Relaxed structures: Al2O3

The amount of N in Al2O3 was varied, by putting it in place of one O atom (site 2 of 3) in cells of 30, 20 and 10 atoms. In each cell the atoms and the lattice relaxed.

N substituting for O (site 2 of 3) in Al2O3 (C2/m), 5.56% N, spin-polarized, relaxed in PBEsol (VASP):
30
Lattice="-1.3675 -2.9331 5.4401 -4.5936 -1.4664 -5.4529 5.961 -4.3993 0.013" pbc="T T T"
O 0.948 -4.398 -3.956
Al -3.141 -2.925 -3.726
O -1.313 -2.914 -3.102
O 2.684 -5.875 -2.356
O -3.304 -4.401 -2.365
Al -1.488 -4.4 -1.735
Al -1.439 -1.469 -1.729
N 0.389 -4.399 -1.451
O 0.402 -7.344 -1.395
Al 1.379 -5.896 -1.117
Al -4.616 -4.398 -1.126
Al 1.383 -2.904 -1.117
O -1.788 -5.88 -0.585
O 4.209 -4.395 -0.576
O -1.794 -2.923 -0.592
O 1.758 -5.885 0.602
O -4.214 -4.389 0.585
O 1.768 -2.924 0.602
Al -1.357 -5.864 1.123
Al 4.61 -4.404 1.14
Al -1.345 -2.93 1.11
O -0.394 -4.401 1.37
O -0.402 -1.467 1.408
Al 1.464 -7.335 1.748
Al 1.459 -4.405 1.715
O 3.281 -4.414 2.35
O -2.653 -2.937 2.352
O 1.318 -5.855 3.081
Al 3.151 -5.863 3.723
O -0.956 -4.388 4.026

N substituting for O (site 2 of 3) in Al2O3 (C2/m), 8.33% N, spin-polarized, relaxed in PBEsol (VASP):
20
Lattice="0.0001 -5.8788 0 5.9899 1.4696 0.0199 -1.3678 2.9394 5.4246" pbc="T T T"
O 1.758 -2.953 0.605
O 1.755 0.013 0.594
Al 4.641 -1.466 1.14
Al 4.636 1.465 1.146
O 5.599 0 1.397
O 5.573 -2.94 1.502
Al 1.47 -4.415 1.74
Al 1.475 -1.464 1.714
O 3.306 -1.45 2.341
O 3.298 1.45 2.349
O 1.327 -2.921 3.08
O 1.326 -0.018 3.078
Al 3.173 -0.002 3.716
Al 3.133 2.941 3.716
O -0.963 -1.467 4.024
N -0.979 1.467 3.965
Al 0.004 -2.915 4.303
Al 0.016 -0.024 4.31
O 2.84 -1.456 4.863
O 2.834 1.456 4.86

N substituting for O (site 2 of 3) in Al2O3 (C2/m), 16.7% N, spin-polarized, relaxed in PBEsol (VASP):
10
Lattice="0 2.961 0 -1.3828 0 5.393 6.0673 -1.4805 0.023" pbc="T T T"
O 1.734 0 0.595
Al 4.708 1.48 1.169
O 5.656 0 1.496
Al 1.498 1.48 1.72
O 3.323 1.48 2.308
O 1.375 0 3.068
Al 3.193 0 3.694
N -0.986 1.48 3.918
Al 0.025 0 4.258
O 2.895 1.48 4.854
